Relaxed structures: YPd6Cu6

One point defect at a time was put into YPd6Cu6: Cu vacancy (site 1 of 2); Pd-on-Cu antisite (site 2 of 2); B interstitial. The perfect cell has 26 atoms. Its lattice was held, and the atoms relaxed.

YPd6Cu6 (C2/m), relaxed in r2SCAN:
{"group": "C2/m", "cell": {"a": 9.868, "b": 8.743, "c": 4.952, "beta": 120.12}, "sites": [["Cu", "4e", 0.25, 0.25, 0], ["Cu", "4f", 0.25, 0.25, 0.5], ["Cu", "4h", 0, 0.2376, 0.5], ["Pd", "4g", 0, 0.3465, 0], ["Pd", "4i", 0.1575, 0.5, 0.6578], ["Pd", "4i", 0.189, 0, 0.6888], ["Y", "2a", 0, 0, 0]]}

YPd6Cu6 (C2/m), relaxed in PBEsol:
{"group": "C2/m", "cell": {"a": 9.799, "b": 8.703, "c": 4.91, "beta": 120.07}, "sites": [["Cu", "4e", 0.25, 0.25, 0], ["Cu", "4f", 0.25, 0.25, 0.5], ["Cu", "4h", 0, 0.2368, 0.5], ["Pd", "4g", 0, 0.3478, 0], ["Pd", "4i", 0.157, 0.5, 0.6567], ["Pd", "4i", 0.1902, 0, 0.6905], ["Y", "2a", 0, 0, 0]]}

YPd6Cu6 (C2/m), relaxed in r2SCAN+D3(BJ):
{"group": "C2/m", "cell": {"a": 9.799, "b": 8.691, "c": 4.915, "beta": 120.1}, "sites": [["Cu", "4e", 0.25, 0.25, 0], ["Cu", "4f", 0.25, 0.25, 0.5], ["Cu", "4h", 0, 0.2375, 0.5], ["Pd", "4g", 0, 0.3468, 0], ["Pd", "4i", 0.1574, 0.5, 0.6577], ["Pd", "4i", 0.1884, 0, 0.6883], ["Y", "2a", 0, 0, 0]]}

A neutral Cu vacancy (site 1 of 2) in YPd6Cu6 (C2/m), 26-atom cell, relaxed in r2SCAN:
25
Lattice="2.4759 4.2679 -4.3714 2.4759 4.2679 4.3714 7.4277 -4.2679 -4.3714" pbc="T T T"
Pd 9.893 0 -5.698
Pd 7.444 -1.352 -4.366
Pd 7.412 1.352 -4.365
Pd 9.913 2.63 -4.378
Pd 4.944 2.663 -4.376
Y 2.48 4.259 -4.36
Y 7.423 4.277 -4.36
Pd 4.953 0.03 -3.016
Cu 9.904 4.268 -2.3
Cu 6.19 -2.132 -2.189
Cu 8.666 2.132 -2.189
Cu 3.723 2.188 -2.192
Cu 6.173 2.198 -2.19
Cu 3.731 6.338 -2.19
Cu 6.181 6.348 -2.192
Cu 2.476 0 -2.078
Cu 7.428 0 -2.068
Pd 7.439 4.268 -1.327
Pd 2.484 1.605 -0.005
Pd 7.418 1.637 -0.007
Pd 4.935 2.934 -0.012
Pd 4.968 5.602 -0.012
Pd 2.474 4.238 1.355
Cu 6.185 2.142 2.18
Cu 3.719 6.394 2.18

A neutral Cu vacancy (site 1 of 2) in YPd6Cu6 (C2/m), 26-atom cell, relaxed in PBEsol:
25
Lattice="2.4548 4.24 -4.3517 2.4548 4.24 4.3517 7.3643 -4.24 -4.3517" pbc="T T T"
Pd 9.808 -0.002 -5.657
Pd 4.901 2.644 -4.358
Pd 9.829 2.601 -4.359
Pd 7.381 -1.338 -4.346
Pd 7.347 1.338 -4.346
Y 2.455 4.231 -4.342
Pd 4.912 0.033 -3.012
Cu 9.819 4.24 -2.298
Cu 6.137 -2.118 -2.18
Cu 8.591 2.118 -2.18
Cu 3.692 2.18 -2.184
Cu 6.12 2.192 -2.182
Cu 3.699 6.288 -2.182
Cu 6.127 6.3 -2.184
Cu 2.455 0 -2.065
Cu 7.364 0 -2.052
Pd 7.376 4.242 -1.306
Y 4.909 0.009 0.01
Pd 2.463 1.596 -0.006
Pd 7.354 1.64 -0.008
Pd 4.891 2.919 -0.011
Pd 4.928 5.561 -0.011
Pd 2.452 4.207 1.34
Cu 6.132 2.128 2.171
Cu 3.687 6.352 2.171

A neutral Cu vacancy (site 1 of 2) in YPd6Cu6 (C2/m), 26-atom cell, relaxed in r2SCAN+D3(BJ):
25
Lattice="2.4575 4.2388 -4.3454 2.4575 4.2388 4.3454 7.3725 -4.2388 -4.3454" pbc="T T T"
Pd 9.827 -0.003 -5.662
Pd 9.84 2.615 -4.351
Pd 7.391 -1.342 -4.339
Pd 7.354 1.342 -4.339
Pd 4.907 2.67 -4.345
Y 2.457 4.23 -4.334
Y 7.373 4.248 -4.334
Pd 4.919 0.032 -3.001
Cu 9.83 4.239 -2.285
Cu 6.144 -2.119 -2.175
Cu 8.601 2.119 -2.175
Cu 3.695 2.175 -2.18
Cu 6.125 2.189 -2.178
Cu 3.705 6.288 -2.178
Cu 6.135 6.303 -2.18
Cu 2.457 0 -2.073
Cu 7.372 0 -2.053
Pd 7.376 4.242 -1.317
Pd 2.466 1.569 0
Pd 7.362 1.624 -0.006
Pd 4.895 2.916 -0.016
Pd 4.935 5.562 -0.016
Pd 2.453 4.207 1.344
Cu 6.138 2.129 2.169
Cu 3.692 6.349 2.169

A neutral Pd-on-Cu antisite (site 2 of 2) in YPd6Cu6 (C2/m), 26-atom cell, relaxed in r2SCAN:
26
Lattice="2.4759 4.2679 -4.3714 2.4759 4.2679 4.3714 7.4277 -4.2679 -4.3714" pbc="T T T"
Cu 8.633 2.142 -6.54
Pd 9.861 -0.051 -5.695
Pd 7.393 -1.338 -4.413
Pd 7.425 1.34 -4.366
Pd 4.96 2.656 -4.377
Pd 9.872 2.695 -4.326
Pd 4.946 0.004 -3.034
Cu 4.976 4.242 -2.292
Cu 9.893 4.277 -2.288
Cu 3.714 -2.134 -2.186
Cu 1.238 2.134 -2.186
Cu 3.726 2.137 -2.19
Cu 6.19 2.134 -2.186
Cu 8.653 2.13 -2.182
Cu 2.486 -0.009 -2.084
Cu 7.403 0.026 -2.08
Pd 7.433 4.264 -1.338
Y 0 0 0
Y 4.952 0 0
Pd 2.508 1.573 -0.045
Pd 7.419 1.611 0.005
Pd 4.955 2.928 -0.006
Pd 4.987 5.606 0.042
Pd 2.519 4.319 1.323
Pd 1.238 2.134 2.186
Cu 3.747 2.126 2.169

A neutral Pd-on-Cu antisite (site 2 of 2) in YPd6Cu6 (C2/m), 26-atom cell, relaxed in PBEsol:
26
Lattice="2.4548 4.24 -4.3517 2.4548 4.24 4.3517 7.3643 -4.24 -4.3517" pbc="T T T"
Cu 8.558 2.129 -6.511
Pd 9.781 -0.045 -5.659
Pd 7.335 -1.325 -4.389
Pd 4.917 2.628 -4.357
Pd 7.361 1.327 -4.346
Pd 9.79 2.664 -4.31
Pd 4.903 0.005 -3.031
Cu 4.934 4.215 -2.29
Cu 9.81 4.248 -2.285
Cu 3.682 -2.12 -2.176
Cu 1.227 2.12 -2.176
Cu 3.692 2.124 -2.181
Cu 6.137 2.12 -2.176
Cu 8.582 2.116 -2.171
Cu 2.464 -0.008 -2.067
Cu 7.34 0.025 -2.062
Pd 7.371 4.235 -1.321
Y 0 0 0
Y 4.91 0 0
Pd 2.484 1.576 -0.042
Pd 7.356 1.612 0.005
Pd 4.913 2.913 -0.006
Pd 4.939 5.565 0.037
Pd 2.493 4.285 1.308
Pd 1.227 2.12 2.176
Cu 3.715 2.111 2.159

A neutral Pd-on-Cu antisite (site 2 of 2) in YPd6Cu6 (C2/m), 26-atom cell, relaxed in r2SCAN+D3(BJ):
26
Lattice="2.4575 4.2388 -4.3454 2.4575 4.2388 4.3454 7.3725 -4.2388 -4.3454" pbc="T T T"
Cu 8.567 2.128 -6.501
Pd 9.788 -0.05 -5.658
Pd 7.338 -1.328 -4.386
Pd 4.924 2.643 -4.351
Pd 7.37 1.33 -4.339
Pd 9.799 2.681 -4.301
Pd 4.909 0.004 -3.018
Cu 4.94 4.213 -2.28
Cu 9.82 4.248 -2.275
Cu 3.686 -2.119 -2.173
Cu 1.229 2.119 -2.173
Cu 3.698 2.123 -2.177
Cu 6.144 2.119 -2.173
Cu 8.589 2.116 -2.168
Cu 2.467 -0.009 -2.071
Cu 7.348 0.026 -2.066
Pd 7.378 4.235 -1.327
Y 0 0 0
Y 4.915 0 0
Pd 2.489 1.558 -0.044
Pd 7.364 1.596 0.005
Pd 4.918 2.909 -0.006
Pd 4.95 5.567 0.04
Pd 2.499 4.289 1.313
Pd 1.229 2.119 2.173
Cu 3.72 2.111 2.155

A neutral B interstitial in YPd6Cu6 (C2/m), 26-atom cell, relaxed in r2SCAN:
27
Lattice="2.4759 4.2679 -4.3714 2.4759 4.2679 4.3714 7.4277 -4.2679 -4.3714" pbc="T T T"
Cu 8.637 2.098 -6.56
Pd 9.737 -0.123 -5.772
Y 7.415 -4.217 -4.371
Pd 7.416 -1.372 -4.371
Pd 7.395 1.312 -4.371
Pd 9.968 2.501 -4.371
Pd 5.066 2.813 -4.371
Y 7.474 4.26 -4.371
Pd 9.737 -0.123 -2.971
Pd 4.983 0 -3.031
Cu 9.841 4.221 -2.362
Cu 4.978 4.271 -2.263
Cu 3.723 -2.132 -2.19
Cu 6.199 2.136 -2.181
Cu 8.637 2.098 -2.183
Cu 3.683 6.281 -2.172
Cu 2.502 0.003 -2.109
Cu 3.763 2.134 -2.147
Cu 7.365 -0.047 -2.01
Pd 7.459 4.268 -1.34
Pd 2.475 1.552 0
Pd 7.394 1.633 0
Pd 4.913 3.004 0
B 3.596 4.8 0
Pd 5.322 5.698 0
Cu 3.763 2.134 2.147
Cu 3.683 6.281 2.172

A neutral B interstitial in YPd6Cu6 (C2/m), 26-atom cell, relaxed in PBEsol:
27
Lattice="2.4548 4.24 -4.3517 2.4548 4.24 4.3517 7.3643 -4.24 -4.3517" pbc="T T T"
Cu 8.563 2.084 -6.531
Pd 9.645 -0.126 -5.741
Y 7.349 -4.193 -4.352
Pd 7.353 -1.36 -4.352
Pd 7.33 1.297 -4.352
Pd 9.879 2.472 -4.352
Pd 5.028 2.8 -4.352
Y 7.414 4.235 -4.352
Pd 9.645 -0.126 -2.963
Pd 4.943 0.002 -3.027
Cu 9.755 4.193 -2.364
Cu 4.935 4.244 -2.25
Cu 3.693 -2.116 -2.178
Cu 6.147 2.124 -2.174
Cu 8.563 2.084 -2.173
Cu 3.65 6.236 -2.162
Cu 2.48 0.004 -2.101
Cu 3.731 2.122 -2.136
Cu 7.3 -0.047 -1.988
Pd 7.398 4.242 -1.325
Pd 2.453 1.547 0
Pd 7.333 1.637 0
Pd 4.876 2.983 0
B 3.571 4.763 0
Pd 5.288 5.662 0
Cu 3.731 2.122 2.136
Cu 3.65 6.236 2.162

A neutral B interstitial in YPd6Cu6 (C2/m), 26-atom cell, relaxed in r2SCAN+D3(BJ):
27
Lattice="2.4575 4.2388 -4.3454 2.4575 4.2388 4.3454 7.3725 -4.2388 -4.3454" pbc="T T T"
Cu 8.572 2.084 -6.521
Pd 9.66 -0.124 -5.74
Y 7.362 -4.19 -4.345
Pd 7.36 -1.363 -4.345
Pd 7.342 1.301 -4.345
Pd 9.892 2.497 -4.345
Pd 5.032 2.799 -4.345
Y 7.419 4.232 -4.345
Pd 9.66 -0.124 -2.951
Pd 4.945 -0.001 -3.015
Cu 9.766 4.192 -2.349
Cu 3.696 -2.118 -2.176
Cu 6.154 2.121 -2.17
Cu 8.572 2.084 -2.17
Cu 4.939 4.242 -2.248
Cu 3.655 6.236 -2.156
Cu 2.481 0.003 -2.098
Cu 3.736 2.119 -2.132
Cu 7.309 -0.047 -1.997
Pd 7.403 4.238 -1.33
Pd 2.458 1.542 0
Pd 7.341 1.615 0
Pd 4.886 2.979 0
B 3.569 4.767 0
Pd 5.285 5.665 0
Cu 3.736 2.119 2.132
Cu 3.655 6.236 2.156
